Relaxed structures: MnPtNi6

Biaxial strain was applied to MnPtNi6 in the (111) plane. Positive strain is tensile. The atoms and the rest of the lattice relaxed, so that the only stress is the imposed one.

MnPtNi6 (Fm-3m), -1.2% biaxial strain in the (111) plane, spin-polarized, relaxed in PBEsol (VASP):
{"group": "R-3m", "cell": {"a": 4.979, "c": 12.431}, "sites": [["Mn", "3b", 0, 0, 0.5], ["Ni", "9d", 0, 0.5, 0.5], ["Ni", "9e", 0, 0.5, 0], ["Pt", "3a", 0, 0, 0]]}

MnPtNi6 (Fm-3m), +1.2% biaxial strain in the (111) plane, spin-polarized, relaxed in PBEsol (VASP):
{"group": "R-3m", "cell": {"a": 5.1, "c": 12.26}, "sites": [["Mn", "3b", 0, 0, 0.5], ["Ni", "9d", 0, 0.5, 0.5], ["Ni", "9e", 0, 0.5, 0], ["Pt", "3a", 0, 0, 0]]}

MnPtNi6 (Fm-3m), +2.4% biaxial strain in the (111) plane, spin-polarized, relaxed in PBEsol (VASP):
{"group": "R-3m", "cell": {"a": 5.161, "c": 12.174}, "sites": [["Mn", "3b", 0, 0, 0.5], ["Ni", "9d", 0, 0.5, 0.5], ["Ni", "9e", 0, 0.5, 0], ["Pt", "3a", 0, 0, 0]]}

MnPtNi6 (Fm-3m), +2.4% biaxial strain in the (111) plane, other dimensions held, spin-polarized, relaxed in PBEsol (VASP):
{"group": "R-3m", "cell": {"a": 5.161, "c": 12.345}, "sites": [["Mn", "3b", 0, 0, 0.5], ["Ni", "9d", 0, 0.5, 0.5], ["Ni", "9e", 0, 0.5, 0], ["Pt", "3a", 0, 0, 0]]}
